Computed properties of Ta2NbB6 (R-3m)

This crystal was modelled from TaB2 (P6/mmm) by replacing 33.3% of the Ta by Nb in an ordered pattern.

VASP relaxed the cell in PBEsol, with PBE PAW potentials (B, Nb_sv, Ta_pv), a 520 eV cutoff, Gaussian smearing of 0.1 eV. A copy was also relaxed with the machine-learned potential PET-OMAD-S.

Computing times, on virtual CPUs of a shared server
Method | k-points | One run
PBEsol (VASP) | 7×7×7 | 63 s on 1 CPU
rSCAN (VASP) | 7×7×7 | 3.2 min on 1 CPU
PET-OMAD-S | n/a | under 1 s on 1 CPU
One run is the wall time to compute the 9-atom cell from scratch, at fixed geometry with those k-points, plus any analysis of its bands, orbitals and charges, which differs between methods.

The thermal expansion is from quasi-harmonic theory to first order, for the perfect crystal. Against 85 measured crystals, PBEsol's mean coefficient was typically 8% off in insulators and 12% in metals, mostly too low, and one time in ten a quarter off or more. The phonons were computed in supercells, with k-meshes of their own and a smearing of 0.3 eV. The learned potential's expansion is only a rough guide: typically 10% off PBEsol's, and at times a third or more. A metal's electrons add a small part, which the learned potential leaves out. The heat capacity is that of harmonic phonons and any free electrons at the static lattice, with the work of expansion. Against 97 measured crystals, PBEsol's heat capacity was typically 1.5% off, and one time in ten 5% or more.

The crystal is trigonal, R-3m (No. 166, hexagonal axes), with a = 5.350 Å, c = 9.873 Å. Its sites are B 18g (0, 0.3331, 1/2); Nb 3a (0, 0, 0); Ta 6c (0, 0, 0.333).

At 0 K, PBEsol finds no imaginary vibration at the zone centre. Its PBEsol energy of mixing from TaB2 and NbB2 in the P6/mmm structure is −4 meV/atom.

Property | Method and value
Formation energy (eV/atom) | PBEsol gives −0.736, PET-OMAD-S gives −0.746
Volume per atom (Å³) | PBEsol gives 9.07, PET-OMAD-S gives 9.06
Mean linear thermal expansion coefficient at 300 K (10⁻⁶/K) | PBEsol gives 5.89, PET-OMAD-S gives 7.98
Heat capacity at constant pressure at 300 K (J/(K·mol of atoms)) | PBEsol gives 16.7, PET-OMAD-S gives 16.9

It has no band gap in PBEsol, and the states at the Fermi level are mainly Ta d, Nb d and B p.